Relaxed structures: Sn2SSe3

In a sheet of Sn2SSe3, every Sn atom was replaced by Ti, Ge or Zr. Each began in the structure of Sn2SSe3, and the atoms and the in-plane lattice relaxed within its symmetry.

A sheet of Sn2SSe3, relaxed in r2SCAN (VASP):
6
Lattice="3.7958 0 0 0 6.5677 0 0 0 16.2298" pbc="T T F"
Se 0 2.189 6.531
Se 1.898 5.48 6.521
Sn 1.898 3.3 8.11
Sn 0 6.558 8.112
S 0 4.387 9.535
Se 1.898 1.097 9.702

A sheet of Ti2SSe3, relaxed in r2SCAN (VASP):
6
Lattice="3.5224 0 0 0 6.1023 0 0 0 16.1349" pbc="T T F"
Se 0 2.027 6.535
Se 1.761 5.097 6.519
Ti 1.761 3.077 8.091
Ti 0 6.086 8.082
S 0 4.067 9.413
Se 1.761 1.026 9.608

A sheet of Ge2SSe3, relaxed in r2SCAN (VASP):
6
Lattice="3.5599 0 0 0 6.1574 0 0 0 16.045" pbc="T T F"
Se 0 2.052 6.53
Se 1.78 5.135 6.518
Ge 1.78 3.099 8.017
Ge 0 6.141 8.025
S 0 4.12 9.367
Se 1.78 1.026 9.526

A sheet of Zr2SSe3, relaxed in PBEsol (GPAW):
6
Lattice="3.707 0 0 0 6.4159 0 0 0 16.2728" pbc="T T F"
Se 0 2.135 6.546
Se 1.853 5.359 6.536
Zr 0 6.405 8.143
Zr 1.853 3.226 8.157
S 0 4.277 9.536
Se 1.853 1.076 9.736

A sheet of Ti2SSe3, held on the lattice of Sn2SSe3, relaxed in r2SCAN (VASP):
6
Lattice="3.7967 0 0 0 6.5674 0 0 0 16.2298" pbc="T T F"
Se 0 2.189 6.698
Se 1.898 5.514 6.678
Ti 1.898 3.354 8.013
Ti 0 6.473 8.252
S 0 4.369 9.352
Se 1.898 1.111 9.518

A sheet of Ti2SSe3, held on the lattice of Sn2SSe3, relaxed in PBEsol (GPAW):
6
Lattice="3.7614 0 0 0 6.5055 0 0 0 16.2298" pbc="T T F"
Se 0 2.156 6.71
Se 1.881 5.473 6.673
Ti 1.881 3.346 7.991
Ti 0 6.401 8.279
S 0 4.312 9.352
Se 1.881 1.106 9.506
